Relaxed structures from a DFT study of Au on Ti's site in TiO2 (I41/amd)

They can include metastable forms and reference structures, such as a clean host or a free molecule. Learned potentials proposed many of the starting structures, and made any amorphous part.

A periodic cell (AuO96Ti47, charge +1), relaxed in r2SCAN:
144
Lattice="0 -7.5551 9.58 0 7.5551 9.58 -11.3326 -7.5551 0" pbc="T T T"
O -3.777 -2.834 0.785
Ti -7.489 -4.726 1.134
O -5.651 -4.722 1.591
O -1.897 -0.963 1.616
O -7.55 -4.724 3.154
O -3.777 -4.723 3.181
O 0 -0.954 3.203
O -3.782 -0.949 3.186
Ti -9.425 -8.5 3.598
Ti -9.377 -4.722 3.611
Ti -5.649 -4.724 3.593
Ti -5.665 -0.946 3.592
Ti -1.907 -0.95 3.598
O -9.432 -6.613 3.997
O -5.668 -6.609 3.994
O -5.669 -2.837 3.994
O -1.894 -2.839 4.003
O -1.901 0.937 3.999
O -9.445 -8.499 5.585
O -9.454 -4.721 5.57
O -5.666 -4.723 5.571
O -1.886 -4.726 5.585
O -5.666 -0.946 5.578
O -1.888 -0.949 5.586
O -1.878 2.83 5.571
Ti -9.433 -10.388 5.988
Ti -9.443 -6.617 5.987
Ti -5.67 -6.613 5.982
Ti -9.441 -2.823 5.985
Ti -5.67 -2.833 5.982
Ti -1.899 -2.84 5.987
Ti -5.66 0.942 5.982
Ti -1.89 0.932 5.985
O -7.557 -6.605 6.389
O -3.78 -6.612 6.386
O -11.33 -2.834 6.397
O -7.557 -2.841 6.39
O -3.78 -2.835 6.387
O 0 -2.837 6.401
O -0.001 0.942 6.397
O -3.774 0.95 6.39
O -9.439 -10.378 7.974
O -9.447 -6.61 7.973
O -5.668 -6.613 7.968
O -1.891 -6.623 7.974
O -9.447 -2.834 7.974
O -5.668 -2.833 7.969
O -1.892 -2.823 7.973
O -5.662 0.942 7.969
O -1.884 0.943 7.974
O -1.884 4.719 7.972
Ti -7.549 -10.373 8.373
Ti -7.553 -6.611 8.378
Ti -3.78 -6.627 8.373
Ti -11.331 -2.848 8.373
Ti -7.553 -2.839 8.379
Ti -3.781 -2.815 8.373
Ti -0.001 -2.769 8.358
Ti -7.549 0.924 8.373
Ti -3.778 0.949 8.379
Ti 0.001 0.957 8.373
O -11.33 -8.497 8.814
O -7.556 -8.494 8.781
O -3.774 -8.506 8.781
O -11.331 -4.723 8.793
O -7.561 -4.725 8.784
O -3.782 -4.721 8.767
O 0.001 -4.723 8.786
O -7.553 -0.954 8.782
O -3.776 -0.936 8.783
O -3.769 2.834 8.784
O 0 6.605 8.814
O -11.321 -14.219 10.388
O -7.527 -10.382 10.353
O -11.33 -6.601 10.379
O -7.555 -6.612 10.365
O -3.805 -6.619 10.353
O -7.553 -2.839 10.365
O -3.797 -2.824 10.355
O -0.01 -2.784 10.387
O -7.534 0.933 10.355
O -3.78 0.948 10.365
O -0.002 4.71 10.379
Ti -3.842 -4.72 10.715
Au -11.329 -12.279 10.776
Ti -7.548 -8.5 10.773
Ti -3.782 -8.501 10.773
Ti -11.331 -8.445 10.837
Ti -7.573 -4.727 10.767
Ti -7.55 -0.953 10.774
Ti -3.782 -0.938 10.774
Ti -3.758 2.836 10.767
Ti 0.001 2.832 10.794
Ti -0.001 6.554 10.837
O -9.388 -12.268 11.165
O -9.434 -8.482 11.196
O -5.666 -8.501 11.184
O -9.447 -4.721 11.189
O -5.681 -4.723 11.17
O -1.942 -4.733 11.165
O -9.435 -0.973 11.197
O -5.666 -0.946 11.183
O -1.897 -0.918 11.197
O -1.884 2.83 11.19
O -3.78 -4.722 12.734
O -11.331 -8.492 12.783
O -7.548 -8.496 12.766
O -7.554 -4.723 12.761
O 0 -4.722 12.764
O -7.548 -0.947 12.766
O -3.782 -0.943 12.767
O 0.001 2.833 12.773
Ti -9.424 -8.496 13.178
Ti -9.441 -4.719 13.18
Ti -5.681 -4.723 13.173
Ti -1.953 -4.724 13.192
Ti -5.665 -0.946 13.172
Ti -1.906 -0.945 13.178
Ti -1.889 2.829 13.18
O -9.428 -10.382 13.579
O -9.437 -6.606 13.583
O -5.66 -6.609 13.574
O -9.436 -2.834 13.583
O -5.662 -2.837 13.574
O -1.9 -2.832 13.577
O -1.893 0.944 13.583
O -9.444 -8.497 15.166
O -9.446 -4.72 15.165
O -5.665 -4.723 15.151
O -5.666 -0.946 15.157
O -1.886 -0.947 15.166
Ti -9.432 -6.606 15.566
Ti -5.66 -2.833 15.562
Ti -1.888 -2.829 15.567
Ti -1.897 0.942 15.569
O -11.33 -6.607 15.982
O -7.55 -6.611 15.967
O -7.551 -2.834 15.966
O -3.774 -2.841 15.969
O -5.662 -2.833 17.548
O -9.438 -6.624 17.553
Ti -11.329 -6.678 17.939
Ti -3.778 -2.835 17.957
O -7.548 -4.725 18.347

A periodic cell (AuO96Ti47, charge +3), relaxed in r2SCAN:
144
Lattice="0 -7.5551 9.58 0 7.5551 9.58 -11.3326 -7.5551 0" pbc="T T T"
O -3.675 -2.808 0.798
O -10.602 -6.462 1.141
Ti -7.337 -4.765 1.116
O -9.586 -5.456 1.256
O -5.614 -4.651 1.558
O -1.825 -0.765 1.589
O -7.67 -4.73 3.028
O -11.308 -8.563 3.215
O -3.796 -4.722 3.184
O -3.758 -0.937 3.162
Ti -9.399 -8.536 3.611
Ti -5.652 -4.716 3.607
Ti -1.878 -0.902 3.585
Ti -9.426 -4.746 3.757
O -9.461 -6.638 4.018
O -5.72 -6.598 3.981
O -5.712 -2.839 3.971
O -1.907 -2.817 3.973
O -1.835 0.978 3.995
O -5.702 -4.715 5.545
O -9.431 -8.53 5.606
O -9.436 -4.729 5.599
O -1.878 -4.706 5.579
O -5.644 -0.951 5.556
O -1.89 -0.923 5.566
O -1.877 2.858 5.595
Ti -9.437 -10.428 6.001
Ti -9.431 -6.688 6.01
Ti -5.696 -6.614 5.976
Ti -9.431 -2.775 6.004
Ti -5.679 -2.817 5.973
Ti -1.925 -2.813 5.958
Ti -5.617 0.932 5.962
Ti -1.877 0.952 5.983
O -11.322 -6.602 6.395
O -7.562 -6.622 6.392
O -3.801 -6.569 6.376
O -7.567 -2.838 6.394
O -3.796 -2.84 6.366
O -0.011 -2.82 6.372
O -3.756 0.961 6.377
O 0 4.74 6.417
O -1.911 -2.801 7.941
O -9.468 -10.452 7.979
O -9.441 -6.628 7.98
O -5.676 -6.604 7.965
O -1.904 -6.63 7.964
O -9.456 -2.778 7.993
O -5.673 -2.828 7.958
O -5.642 0.927 7.95
O -1.877 0.967 7.972
O -1.877 4.794 7.991
Ti -11.33 -6.578 8.35
Ti -0.036 -2.73 8.307
Ti -7.578 -10.409 8.378
Ti -7.547 -6.63 8.397
Ti -3.791 -6.608 8.383
Ti -7.551 -2.851 8.385
Ti -3.79 -2.798 8.369
Ti -7.516 0.898 8.358
Ti -3.767 0.959 8.381
Ti -0.008 4.731 8.359
O -11.322 -8.482 8.771
O -7.553 -8.532 8.795
O -3.796 -8.483 8.785
O -0.109 -4.761 8.79
O -11.318 -4.689 8.789
O -7.578 -4.74 8.783
O -3.778 -4.705 8.779
O -7.554 -0.964 8.783
O -3.761 -0.923 8.777
O -3.754 2.854 8.787
O -11.324 -0.823 8.937
O -3.816 -2.805 10.346
O -0.127 -2.737 10.312
O -7.712 -10.453 10.377
O -11.328 -6.604 10.359
O -7.553 -6.635 10.371
O -3.81 -6.592 10.359
O -7.524 -2.858 10.36
O -7.451 0.905 10.356
O -3.807 0.964 10.361
O -0.051 4.687 10.406
Ti -3.871 -4.693 10.715
Ti -3.682 2.849 10.749
Ti -7.559 -8.535 10.771
Ti -3.756 -8.474 10.771
Ti -11.309 -4.78 10.804
Ti -7.568 -4.744 10.763
Au -0.084 -4.639 10.769
Ti -7.517 -0.981 10.777
Ti -3.782 -0.926 10.769
Ti -0.017 -0.882 10.837
Ti -11.293 -1.141 10.853
O -5.662 -8.56 11.156
O -9.455 -8.495 11.188
O -9.446 -4.718 11.183
O -5.684 -4.717 11.182
O -1.985 -4.618 11.234
O -9.408 -1.041 11.197
O -5.655 -0.971 11.197
O -1.907 -0.881 11.199
O -1.869 2.798 11.196
O -11.287 -12.166 12.75
O -7.548 -8.494 12.752
O -11.329 -4.726 12.77
O -7.559 -4.738 12.76
O -3.79 -4.718 12.771
O -7.543 -0.945 12.772
O -3.783 -0.926 12.776
O -0.004 -0.942 12.768
Ti -5.66 -8.501 13.142
Ti -9.426 -8.507 13.157
Ti -9.441 -4.731 13.177
Ti -5.7 -4.717 13.195
Ti -1.987 -4.683 13.23
Ti -5.656 -0.951 13.185
Ti -1.915 -0.924 13.179
Ti -1.89 2.85 13.195
O -9.413 -10.382 13.59
O -9.428 -6.618 13.576
O -5.653 -6.616 13.562
O -9.416 -2.855 13.593
O -5.674 -2.833 13.592
O -1.904 -2.803 13.6
O -1.899 0.959 13.586
O -9.453 -8.495 15.167
O -9.446 -4.739 15.165
O -5.671 -4.726 15.16
O -5.654 -0.941 15.167
O -1.904 -0.921 15.175
Ti -9.363 -6.612 15.548
Ti -5.667 -2.834 15.581
Ti -1.904 -2.794 15.583
Ti -1.959 0.96 15.559
O -7.525 -6.645 15.948
O -11.327 -6.621 15.955
O -7.557 -2.844 15.984
O -3.778 -2.84 15.987
O -9.416 -6.588 17.536
O -5.67 -2.83 17.575
Ti -11.316 -6.619 17.786
Ti -3.791 -2.81 17.97
O -7.488 -4.754 18.334

A periodic cell (AuO96Ti47, charge -3), relaxed in r2SCAN:
144
Lattice="0 -7.5551 9.58 0 7.5551 9.58 -11.3326 -7.5551 0" pbc="T T T"
O -3.785 -2.826 0.791
Ti -0.022 -0.834 1.138
Ti -7.659 -4.706 1.256
O -5.673 -4.699 1.614
O -1.915 -0.888 1.597
O -7.534 -4.685 3.232
O -3.777 -4.718 3.191
O -3.796 -0.948 3.174
O -0.023 -0.877 3.188
Ti -9.557 -4.725 3.522
Ti -9.47 -8.463 3.575
Ti -5.702 -4.706 3.584
Ti -5.675 -0.942 3.602
Ti -1.893 -0.938 3.592
O -0.052 2.763 3.621
O -9.403 -6.6 4.009
O -5.662 -6.6 3.998
O -5.643 -2.822 4.018
O -1.901 -2.823 3.988
O -2.028 0.913 4.083
O -9.422 -8.477 5.554
O -5.68 -4.712 5.593
O -1.878 -4.719 5.578
O -1.911 -0.953 5.599
O -5.682 -0.937 5.593
O -9.383 -4.715 5.652
O -2.003 2.826 5.654
Ti -9.436 -10.351 5.944
Ti -9.447 -6.569 5.983
Ti -5.664 -6.592 5.99
Ti -9.451 -2.851 5.974
Ti -5.666 -2.829 6.001
Ti -1.872 -2.826 5.987
Ti -1.925 0.937 6.025
O -11.321 -10.302 6.317
O -7.552 -6.625 6.403
O -3.781 -6.596 6.393
O -7.551 -2.806 6.405
O -3.784 -2.842 6.399
O -3.815 0.899 6.425
O -0.015 0.961 6.382
O -0.01 4.716 6.378
O -9.411 -10.244 7.895
O -1.889 -2.805 7.95
O -9.448 -6.615 7.98
O -5.669 -6.583 7.968
O -1.893 -6.59 7.976
O -9.447 -2.814 7.976
O -5.663 -2.842 7.99
O -5.691 0.964 7.991
O -1.927 1.007 7.996
O -1.907 4.702 7.976
Ti -11.284 -10.401 8.332
O -11.261 -12.221 8.363
Ti -7.567 -10.386 8.39
Ti -7.559 -6.602 8.381
Ti -3.778 -6.605 8.378
Ti -7.566 -2.818 8.382
Ti -3.759 -2.847 8.38
Ti -3.804 0.946 8.401
Ti -7.583 0.972 8.391
Ti -0.014 0.963 8.371
Ti -0.006 4.761 8.387
Ti -11.323 -14.048 8.457
O -0.147 -0.859 8.745
O -0.044 6.599 8.745
O -7.534 -8.48 8.806
O -3.757 -8.5 8.774
O -7.579 -4.709 8.787
O -3.745 -4.719 8.81
O -3.786 -0.95 8.802
O -7.548 -0.934 8.792
O -3.818 2.837 8.798
O -0.017 2.859 8.789
O -10.79 -10.187 10.195
O -11.289 -14.175 10.288
O -3.989 -6.64 10.335
O -7.62 -10.368 10.377
O -11.311 -6.573 10.364
O -7.518 -6.59 10.369
O -7.561 -2.822 10.373
O -3.764 -2.847 10.392
O -3.79 0.943 10.387
O -7.548 0.957 10.372
O -0.011 4.744 10.368
Ti -11.312 -8.443 10.736
Ti -7.571 -8.481 10.786
Ti -3.801 -8.489 10.776
Ti -7.583 -4.711 10.784
Ti -3.826 -4.748 10.825
Au -0.815 -3.932 10.777
Ti -3.771 -0.956 10.785
Ti -7.57 -0.927 10.777
Ti -3.816 2.839 10.789
Ti -0.023 2.888 10.758
O -5.691 -8.542 11.203
O -9.417 -8.312 11.222
O -9.46 -4.713 11.18
O -5.705 -4.724 11.202
O -5.669 -0.95 11.185
O -1.88 -0.956 11.171
O -9.453 -0.935 11.174
O -1.903 2.836 11.179
O -9.425 -12.319 11.27
O -2.101 -5.298 11.373
O -7.557 -8.515 12.791
O -7.589 -4.71 12.768
O -3.865 -4.567 12.817
O -3.779 -0.953 12.766
O -0.005 -0.967 12.755
O -7.563 -0.912 12.754
O -0.015 2.853 12.762
Ti -9.45 -8.492 13.185
Ti -1.867 -4.766 13.231
Ti -9.465 -4.713 13.172
Ti -5.679 -4.699 13.197
Ti -1.878 -0.958 13.185
Ti -5.678 -0.925 13.166
Ti -1.903 2.827 13.169
O -9.453 -2.812 13.542
O -9.463 -10.381 13.58
O -9.463 -6.598 13.583
O -5.675 -6.602 13.586
O -5.75 -2.8 13.597
O -1.914 -2.83 13.608
O -1.891 0.941 13.571
O -9.423 -8.494 15.16
O -9.455 -4.704 15.158
O -5.658 -4.709 15.178
O -5.657 -0.923 15.164
O -1.912 -0.941 15.164
Ti -9.485 -6.606 15.569
Ti -5.696 -6.601 15.575
Ti -5.678 -2.808 15.568
Ti -1.901 -2.845 15.571
Ti -1.863 0.943 15.581
O -0.003 0.899 15.909
O -7.562 -6.586 15.975
O -7.543 -2.833 15.958
O -3.798 -2.8 15.985
O -9.443 -6.654 17.543
O -5.683 -2.817 17.567
Ti -3.782 -2.829 17.964
O -7.616 -4.7 18.366

A periodic cell (AuO96Ti47, charge -2, atomic moments summing to 1 μB), relaxed in r2SCAN:
144
Lattice="0 -7.5551 9.58 0 7.5551 9.58 -11.3326 -7.5551 0" pbc="T T T"
O -3.777 -2.831 0.798
Ti -7.54 -4.724 1.238
O -5.636 -4.722 1.622
O -1.893 -0.957 1.608
O -11.331 -8.469 3.188
O -7.495 -4.721 3.24
O -3.753 -4.722 3.196
O -3.781 -0.935 3.187
Ti -9.447 -8.487 3.594
Ti -9.49 -4.719 3.644
Ti -5.669 -4.721 3.61
Ti -5.666 -0.944 3.597
Ti -1.883 -0.937 3.593
O 0.001 2.834 3.708
O -9.401 -6.615 4.019
O -5.636 -6.616 4.014
O -5.635 -2.826 4.013
O -1.887 -2.828 3.995
O -1.931 0.937 4.018
O -9.404 -8.492 5.58
O -5.672 -4.721 5.6
O -1.854 -4.723 5.59
O -5.667 -0.944 5.591
O -1.927 -0.94 5.579
O -9.331 -4.721 5.652
O -2.001 2.832 5.652
Ti -9.447 -10.372 5.979
Ti -9.428 -6.602 5.997
Ti -5.658 -6.611 5.995
Ti -9.426 -2.834 5.997
Ti -5.656 -2.831 5.995
Ti -1.883 -2.824 5.98
Ti -5.678 0.943 5.994
Ti -1.908 0.946 5.998
O 0.001 -2.712 6.326
O -7.535 -6.639 6.412
O -3.778 -6.595 6.394
O -7.534 -2.805 6.41
O -3.778 -2.847 6.394
O -3.799 0.916 6.41
O 0.001 0.957 6.37
O 0 4.708 6.37
O -9.435 -10.342 7.96
O -1.898 -6.656 7.96
O -9.431 -6.597 7.975
O -5.655 -6.601 7.989
O -9.43 -2.844 7.974
O -5.655 -2.841 7.988
O -1.898 -2.784 7.958
O -5.678 0.954 7.988
O -1.903 0.956 7.974
O -1.902 4.71 7.975
O -0.002 -4.721 8.213
Ti -0.001 -6.569 8.328
Ti 0.001 -2.875 8.328
Ti -7.564 -10.399 8.39
Ti -7.548 -6.614 8.39
Ti -3.769 -6.598 8.39
Ti -7.548 -2.835 8.39
Ti -3.768 -2.837 8.389
Ti -7.564 0.949 8.389
Ti -3.786 0.947 8.39
Ti 0 0.94 8.362
Ti -0.001 4.727 8.362
O 0.001 -0.891 8.742
O -0.001 6.559 8.742
O -7.545 -8.499 8.795
O -3.787 -8.499 8.795
O -7.548 -4.723 8.796
O -3.742 -4.719 8.797
O -7.545 -0.948 8.795
O -3.789 -0.94 8.796
O -3.785 2.835 8.796
O -0.001 2.834 8.784
O -11.328 -14.272 10.263
O -0.003 -2.726 10.263
O -7.538 -10.386 10.374
O -7.555 -6.612 10.378
O -3.797 -6.612 10.373
O -7.554 -2.835 10.377
O -3.793 -2.828 10.374
O -7.538 0.94 10.374
O -3.779 0.946 10.378
O 0 0.961 10.36
O 0 4.706 10.36
Au 0 -4.721 10.729
Ti -11.33 -0.961 10.745
Ti -0.002 -0.927 10.745
Ti -7.557 -8.504 10.782
Ti -3.776 -8.495 10.782
Ti -7.563 -4.724 10.789
Ti -3.792 -4.72 10.819
Ti -7.555 -0.944 10.781
Ti -3.777 -0.945 10.782
Ti -3.769 2.835 10.789
Ti 0 2.834 10.762
O -9.439 -8.486 11.188
O -5.666 -8.5 11.191
O -9.45 -4.721 11.187
O -5.696 -4.721 11.202
O -9.437 -0.96 11.189
O -5.666 -0.945 11.192
O -1.895 -0.929 11.189
O -1.882 2.832 11.187
O -9.333 -12.276 11.299
O -1.999 -4.726 11.299
O -7.551 -8.507 12.767
O -7.579 -4.721 12.776
O -3.837 -4.721 12.819
O -3.782 -0.951 12.767
O -0.001 -0.973 12.768
O -7.551 -0.935 12.767
O 0 2.834 12.766
Ti -9.45 -8.506 13.173
Ti -9.451 -4.719 13.178
Ti -5.662 -4.721 13.19
Ti -1.84 -4.725 13.224
Ti -1.885 -0.956 13.175
Ti -5.666 -0.944 13.179
Ti -1.881 2.831 13.178
O -9.401 -10.38 13.598
O -9.446 -6.615 13.575
O -5.696 -6.617 13.593
O -9.445 -2.825 13.576
O -5.696 -2.826 13.594
O -1.931 -2.828 13.599
O -1.888 0.938 13.576
O -9.406 -8.503 15.159
O -9.477 -4.721 15.169
O -5.662 -4.722 15.18
O -1.929 -0.951 15.16
O -5.666 -0.944 15.172
Ti -9.451 -6.619 15.56
Ti -5.675 -2.832 15.575
Ti -1.906 -2.841 15.576
Ti -1.886 0.929 15.559
O 0 0.824 15.906
O -7.555 -6.598 15.975
O -7.555 -2.847 15.975
O -3.798 -2.806 15.991
O -9.435 -6.654 17.539
O -5.678 -2.841 17.569
Ti -3.784 -2.829 17.971
O -7.588 -4.724 18.377

A periodic cell (AuO96Ti47, atomic moments summing to 1 μB), relaxed in r2SCAN:
144
Lattice="0 -7.5551 9.58 0 7.5551 9.58 -11.3326 -7.5551 0" pbc="T T T"
O -3.784 -2.834 0.784
Ti -7.505 -4.724 1.17
O -5.649 -4.72 1.605
O -1.901 -0.985 1.617
O -7.527 -4.727 3.191
O -3.766 -4.724 3.185
O -0.001 -0.952 3.198
O -3.782 -0.943 3.19
Ti -9.439 -8.502 3.594
Ti -9.374 -4.719 3.62
Ti -5.639 -4.724 3.605
Ti -1.894 -0.954 3.596
Ti -5.666 -0.945 3.594
O -9.422 -6.612 3.997
O -5.654 -6.611 4.002
O -5.656 -2.835 4.002
O -1.893 -2.84 4.004
O -1.91 0.937 3.997
O -9.446 -8.499 5.585
O -9.428 -4.718 5.585
O -5.659 -4.723 5.585
O -1.888 -4.725 5.584
O -1.888 -0.952 5.585
O -5.668 -0.945 5.583
O -1.906 2.828 5.585
Ti -9.446 -10.387 5.99
Ti -9.437 -6.615 5.983
Ti -5.661 -6.614 5.988
Ti -9.436 -2.822 5.984
Ti -5.661 -2.831 5.988
Ti -1.887 -2.84 5.992
Ti -5.671 0.941 5.988
Ti -1.896 0.932 5.983
O -7.548 -6.614 6.388
O -3.775 -6.612 6.394
O -7.547 -2.829 6.39
O -3.775 -2.832 6.396
O 0 -2.842 6.393
O -3.785 0.94 6.389
O 0 0.957 6.368
O 0 4.708 6.367
O -9.443 -10.384 7.976
O -9.438 -6.602 7.961
O -5.664 -6.615 7.973
O -1.89 -6.62 7.975
O -9.438 -2.843 7.962
O -5.663 -2.833 7.975
O -1.89 -2.828 7.977
O -5.668 0.941 7.975
O -1.893 0.953 7.962
O -1.894 4.711 7.961
Ti -11.331 -6.593 8.348
Ti -0.001 4.705 8.348
Ti -7.558 -10.383 8.38
Ti -7.552 -6.613 8.376
Ti -3.775 -6.617 8.379
Ti -7.552 -2.838 8.378
Ti -3.775 -2.823 8.384
Ti -0.001 -2.777 8.387
Ti -7.557 0.933 8.383
Ti -3.78 0.947 8.378
O -11.33 -8.463 8.744
O -0.002 6.572 8.747
O -11.331 -12.279 8.839
O -7.559 -8.499 8.786
O -3.772 -8.502 8.786
O -11.331 -4.723 8.763
O -7.552 -4.725 8.784
O -3.777 -4.721 8.785
O -7.557 -0.952 8.787
O -3.771 -0.939 8.787
O -3.778 2.835 8.784
O -11.324 -14.317 10.33
O -0.011 -2.684 10.328
O 0 0.973 10.341
O -0.002 4.69 10.341
O -7.537 -10.383 10.364
O -7.55 -6.611 10.364
O -3.798 -6.617 10.364
O -7.549 -2.841 10.365
O -3.793 -2.825 10.367
O -7.541 0.935 10.367
O -3.786 0.95 10.364
Ti -7.552 -8.497 10.778
Ti -3.78 -8.503 10.779
Ti -7.57 -4.727 10.769
Ti -3.827 -4.722 10.75
Ti -7.553 -0.955 10.779
Ti -3.779 -0.936 10.778
Ti 0 -0.886 10.797
Ti -3.763 2.836 10.769
Ti 0 2.832 10.771
Ti 0 6.55 10.796
Au -0.001 -4.722 10.859
O -9.367 -12.274 11.216
O -9.432 -8.46 11.197
O -5.666 -8.5 11.188
O -9.447 -4.722 11.186
O -5.684 -4.724 11.185
O -1.965 -4.728 11.216
O -9.431 -0.993 11.197
O -5.666 -0.945 11.187
O -1.901 -0.896 11.197
O -1.886 2.833 11.186
O -11.331 -8.499 12.777
O -7.55 -8.5 12.769
O -7.566 -4.723 12.765
O -3.806 -4.721 12.77
O 0 -4.719 12.847
O -7.551 -0.942 12.77
O -3.782 -0.946 12.769
O 0 2.832 12.764
Ti -9.438 -8.491 13.176
Ti -9.45 -4.718 13.178
Ti -5.694 -4.721 13.184
Ti -1.958 -4.726 13.199
Ti -5.666 -0.945 13.174
Ti -1.894 -0.943 13.174
Ti -1.883 2.828 13.178
O -9.415 -10.381 13.579
O -9.439 -6.605 13.584
O -5.675 -6.61 13.582
O -9.439 -2.834 13.583
O -5.675 -2.834 13.581
O -1.914 -2.832 13.578
O -1.891 0.944 13.582
O -9.449 -8.493 15.165
O -9.447 -4.719 15.164
O -5.675 -4.722 15.165
O -5.667 -0.945 15.163
O -1.885 -0.946 15.166
Ti -9.446 -6.605 15.571
Ti -5.672 -2.831 15.568
Ti -1.896 -2.831 15.564
Ti -1.886 0.943 15.57
O -7.557 -6.611 15.975
O -7.558 -2.832 15.974
O -3.785 -2.83 15.969
O 0 0.958 15.973
O -9.442 -6.621 17.557
O -5.668 -2.832 17.554
Ti -11.33 -6.663 17.968
Ti -3.78 -2.833 17.957
O -7.554 -4.725 18.365

A periodic cell (AuO96Ti47, charge +2, atomic moments summing to 0.8 μB), relaxed in r2SCAN:
144
Lattice="0 -7.5551 9.58 0 7.5551 9.58 -11.3326 -7.5551 0" pbc="T T T"
O -3.776 -2.833 0.786
Ti -7.487 -4.725 1.134
O -5.651 -4.721 1.592
O -1.897 -0.965 1.616
O -7.548 -4.723 3.158
O -3.776 -4.722 3.183
O -0.001 -0.956 3.205
O -3.783 -0.945 3.19
Ti -9.427 -8.501 3.597
Ti -9.371 -4.722 3.611
Ti -5.645 -4.724 3.595
Ti -1.909 -0.951 3.598
Ti -5.668 -0.946 3.593
O -9.442 -6.612 3.993
O -5.67 -6.609 3.994
O -5.671 -2.837 3.994
O -1.897 -2.839 4.004
O -1.896 0.938 3.994
O -9.441 -8.498 5.588
O -9.45 -4.721 5.57
O -5.661 -4.723 5.575
O -1.881 -4.726 5.589
O -5.663 -0.945 5.581
O -1.887 -0.948 5.588
O -1.88 2.831 5.571
Ti -9.432 -10.388 5.986
Ti -9.443 -6.617 5.987
Ti -5.67 -6.614 5.982
Ti -9.441 -2.823 5.984
Ti -5.67 -2.832 5.982
Ti -1.897 -2.84 5.985
Ti -5.659 0.942 5.982
Ti -1.888 0.934 5.985
O -7.557 -6.603 6.388
O -3.778 -6.612 6.388
O -11.33 -2.836 6.396
O -7.557 -2.842 6.388
O -3.779 -2.833 6.388
O 0 -2.831 6.402
O -0.001 0.946 6.396
O -3.774 0.952 6.389
O -9.442 -10.389 7.984
O -9.448 -6.61 7.974
O -5.67 -6.616 7.972
O -1.89 -6.613 7.984
O -9.448 -2.834 7.975
O -5.67 -2.83 7.972
O -1.891 -2.834 7.983
O -5.662 0.94 7.973
O -1.884 0.943 7.975
O -1.884 4.719 7.974
Ti -7.548 -10.374 8.376
Ti -7.556 -6.61 8.378
Ti -3.786 -6.627 8.376
Ti -7.556 -2.84 8.379
Ti -3.787 -2.815 8.377
Ti -0.003 -2.753 8.357
Ti -7.546 0.925 8.376
Ti -3.778 0.949 8.38
Ti -0.001 0.962 8.372
Ti 0 4.703 8.372
O -7.564 -8.495 8.778
O -3.772 -8.505 8.778
O -7.565 -4.724 8.782
O -3.788 -4.721 8.766
O 0 -4.723 8.788
O -7.563 -0.953 8.778
O -3.774 -0.937 8.779
O 0 -0.937 8.81
O -3.771 2.834 8.782
O -0.002 2.832 8.792
O -0.002 6.601 8.81
O -11.325 -14.218 10.385
O -7.526 -10.381 10.355
O -11.329 -6.601 10.378
O -7.551 -6.612 10.365
O -3.803 -6.619 10.356
O -7.55 -2.838 10.365
O -3.797 -2.824 10.357
O -0.007 -2.783 10.385
O -7.529 0.934 10.356
O -3.777 0.948 10.366
O 0 4.711 10.378
Ti -3.844 -4.72 10.714
Au -11.327 -12.279 10.779
Ti -7.548 -8.5 10.775
Ti -3.781 -8.5 10.775
Ti -11.33 -8.443 10.842
Ti -11.33 -4.722 10.797
Ti -7.573 -4.726 10.766
Ti -7.549 -0.951 10.775
Ti -3.78 -0.938 10.775
Ti -3.756 2.837 10.766
Ti 0 6.553 10.842
O -9.387 -12.271 11.167
O -9.435 -8.48 11.196
O -5.666 -8.501 11.184
O -9.447 -4.72 11.19
O -5.681 -4.723 11.171
O -1.942 -4.729 11.168
O -9.435 -0.97 11.196
O -5.666 -0.945 11.182
O -1.896 -0.918 11.197
O -1.884 2.832 11.19
O -3.784 -4.722 12.739
O -7.55 -8.5 12.77
O -7.557 -4.723 12.762
O 0 -4.721 12.759
O -7.55 -0.944 12.769
O -3.783 -0.947 12.77
O 0.001 -0.935 12.785
O 0 2.832 12.774
Ti -9.427 -8.494 13.178
Ti -9.446 -4.719 13.18
Ti -5.689 -4.722 13.175
Ti -1.964 -4.723 13.194
Ti -5.668 -0.945 13.172
Ti -1.908 -0.944 13.178
Ti -1.889 2.829 13.18
O -9.439 -10.383 13.574
O -9.438 -6.606 13.584
O -5.665 -6.609 13.574
O -9.438 -2.834 13.584
O -5.667 -2.836 13.574
O -1.895 -2.832 13.573
O -1.896 0.944 13.584
O -9.44 -8.497 15.168
O -9.446 -4.719 15.169
O -5.667 -4.723 15.155
O -5.663 -0.945 15.16
O -1.885 -0.947 15.168
Ti -9.431 -6.605 15.564
Ti -5.659 -2.832 15.562
Ti -1.887 -2.829 15.567
Ti -1.896 0.943 15.566
O -11.33 -6.613 15.983
O -7.552 -6.613 15.968
O -7.553 -2.831 15.968
O -3.774 -2.841 15.968
O -9.441 -6.613 17.563
O -5.662 -2.83 17.552
Ti -11.331 -6.692 17.938
Ti -3.778 -2.835 17.958
O -7.547 -4.724 18.344
